Relaxed structures: InSb

A uniaxial stress strained InSb along [110]. Positive strain is tensile. The atoms and the rest of the lattice relaxed, so that the only stress is the imposed one.

InSb (F-43m), relaxed in HISS+SOC (our DFT code):
{"group": "F-43m", "cell": {"a": 6.5}, "sites": [["In", "4a", 0, 0, 0], ["Sb", "4c", 0.25, 0.25, 0.25]]}

InSb (F-43m), +1.2% uniaxial strain along [110], relaxed in r2SCAN (our DFT code):
{"group": "Imm2", "cell": {"a": 4.636, "b": 4.692, "c": 6.514}, "sites": [["In", "2a", 0, 0, 0.001], ["Sb", "2b", 0, 0.5, 0.249]]}

InSb (F-43m), +1.2% uniaxial strain along [110], relaxed in PBEsol (GPAW):
{"group": "Imm2", "cell": {"a": 4.594, "b": 4.649, "c": 6.451}, "sites": [["In", "2a", 0, 0, 0.001], ["Sb", "2b", 0, 0.5, 0.249]]}

InSb (F-43m), +1.2% uniaxial strain along [110], relaxed in GAM (VASP):
{"group": "Imm2", "cell": {"a": 4.778, "b": 4.834, "c": 6.717}, "sites": [["In", "2a", 0, 0, 0.0008], ["Sb", "2b", 0, 0.5, 0.2492]]}

InSb (F-43m), +1.2% uniaxial strain along [110], relaxed in LDA (VASP):
{"group": "Imm2", "cell": {"a": 4.566, "b": 4.623, "c": 6.416}, "sites": [["In", "2a", 0, 0, 0.0011], ["Sb", "2b", 0, 0.5, 0.2489]]}

InSb (F-43m), +1.2% uniaxial strain along [110], relaxed in SCAN (VASP):
{"group": "Imm2", "cell": {"a": 4.611, "b": 4.666, "c": 6.481}, "sites": [["In", "2a", 0, 0, 0.0009], ["Sb", "2b", 0, 0.5, 0.2491]]}

InSb (F-43m), +1.2% uniaxial strain along [110], relaxed in HISS+SOC (our DFT code):
{"group": "Imm2", "cell": {"a": 4.597, "b": 4.651, "c": 6.46}, "sites": [["In", "2a", 0, 0, 0.001], ["Sb", "2b", 0, 0.5, 0.249]]}

InSb (F-43m), +2.4% uniaxial strain along [110], relaxed in r2SCAN (our DFT code):
{"group": "Imm2", "cell": {"a": 4.636, "b": 4.748, "c": 6.472}, "sites": [["In", "2a", 0, 0, 0.0019], ["Sb", "2b", 0, 0.5, 0.2481]]}

InSb (F-43m), +2.4% uniaxial strain along [110], relaxed in PBEsol (GPAW):
{"group": "Imm2", "cell": {"a": 4.594, "b": 4.704, "c": 6.407}, "sites": [["In", "2a", 0, 0, 0.002], ["Sb", "2b", 0, 0.5, 0.248]]}

InSb (F-43m), +2.4% uniaxial strain along [110], relaxed in GAM (VASP):
{"group": "Imm2", "cell": {"a": 4.778, "b": 4.891, "c": 6.679}, "sites": [["In", "2a", 0, 0, 0.0015], ["Sb", "2b", 0, 0.5, 0.2485]]}

InSb (F-43m), +2.4% uniaxial strain along [110], relaxed in LDA (VASP):
{"group": "Imm2", "cell": {"a": 4.566, "b": 4.678, "c": 6.372}, "sites": [["In", "2a", 0, 0, 0.0021], ["Sb", "2b", 0, 0.5, 0.2479]]}

InSb (F-43m), +2.4% uniaxial strain along [110], relaxed in SCAN (VASP):
{"group": "Imm2", "cell": {"a": 4.611, "b": 4.722, "c": 6.444}, "sites": [["In", "2a", 0, 0, 0.0017], ["Sb", "2b", 0, 0.5, 0.2483]]}

InSb (F-43m), +2.4% uniaxial strain along [110], relaxed in HISS+SOC (our DFT code):
{"group": "Imm2", "cell": {"a": 4.591, "b": 4.707, "c": 6.42}, "sites": [["In", "2a", 0, 0, 0.002], ["Sb", "2b", 0, 0.5, 0.248]]}

InSb (F-43m), +3.6% uniaxial strain along [110], relaxed in r2SCAN (our DFT code):
{"group": "Imm2", "cell": {"a": 4.636, "b": 4.804, "c": 6.429}, "sites": [["In", "2a", 0, 0, 0.0028], ["Sb", "2b", 0, 0.5, 0.2472]]}

InSb (F-43m), +3.6% uniaxial strain along [110], relaxed in PBEsol (GPAW):
{"group": "Imm2", "cell": {"a": 4.594, "b": 4.76, "c": 6.363}, "sites": [["In", "2a", 0, 0, 0.003], ["Sb", "2b", 0, 0.5, 0.247]]}

InSb (F-43m), +3.6% uniaxial strain along [110], relaxed in GAM (VASP):
{"group": "Imm2", "cell": {"a": 4.778, "b": 4.948, "c": 6.643}, "sites": [["In", "2a", 0, 0, 0.0021], ["Sb", "2b", 0, 0.5, 0.2479]]}

InSb (F-43m), +3.6% uniaxial strain along [110], relaxed in LDA (VASP):
{"group": "Imm2", "cell": {"a": 4.566, "b": 4.733, "c": 6.327}, "sites": [["In", "2a", 0, 0, 0.0031], ["Sb", "2b", 0, 0.5, 0.2469]]}

InSb (F-43m), +3.6% uniaxial strain along [110], relaxed in SCAN (VASP):
{"group": "Imm2", "cell": {"a": 4.613, "b": 4.777, "c": 6.401}, "sites": [["In", "2a", 0, 0, 0.0027], ["Sb", "2b", 0, 0.5, 0.2473]]}

InSb (F-43m), +3.6% uniaxial strain along [110], relaxed in HISS+SOC (our DFT code):
{"group": "Imm2", "cell": {"a": 4.584, "b": 4.762, "c": 6.383}, "sites": [["In", "2a", 0, 0, 0.003], ["Sb", "2b", 0, 0.5, 0.247]]}

InSb (F-43m), +3.6% uniaxial strain along [110], other dimensions held, relaxed in r2SCAN (our DFT code):
{"group": "Imm2", "cell": {"a": 4.637, "b": 4.804, "c": 6.557}, "sites": [["In", "2a", 0, 0, 0.0027], ["Sb", "2b", 0, 0.5, 0.2473]]}

InSb (F-43m), +3.6% uniaxial strain along [110], other dimensions held, relaxed in PBEsol (GPAW):
{"group": "Imm2", "cell": {"a": 4.594, "b": 4.76, "c": 6.497}, "sites": [["In", "2a", 0, 0, 0.0029], ["Sb", "2b", 0, 0.5, 0.2471]]}

InSb (F-43m), +3.6% uniaxial strain along [110], other dimensions held, relaxed in GAM (VASP):
{"group": "Imm2", "cell": {"a": 4.776, "b": 4.948, "c": 6.755}, "sites": [["In", "2a", 0, 0, 0.0021], ["Sb", "2b", 0, 0.5, 0.2479]]}

InSb (F-43m), +3.6% uniaxial strain along [110], other dimensions held, relaxed in LDA (VASP):
{"group": "Imm2", "cell": {"a": 4.568, "b": 4.733, "c": 6.46}, "sites": [["In", "2a", 0, 0, 0.0029], ["Sb", "2b", 0, 0.5, 0.2471]]}

InSb (F-43m), +3.6% uniaxial strain along [110], other dimensions held, relaxed in SCAN (VASP):
{"group": "Imm2", "cell": {"a": 4.611, "b": 4.777, "c": 6.521}, "sites": [["In", "2a", 0, 0, 0.0028], ["Sb", "2b", 0, 0.5, 0.2472]]}

InSb (F-43m), +3.6% uniaxial strain along [110], other dimensions held, relaxed in HISS+SOC (our DFT code):
{"group": "Imm2", "cell": {"a": 4.596, "b": 4.762, "c": 6.5}, "sites": [["In", "2a", 0, 0, 0.0024], ["Sb", "2b", 0, 0.5, 0.2476]]}
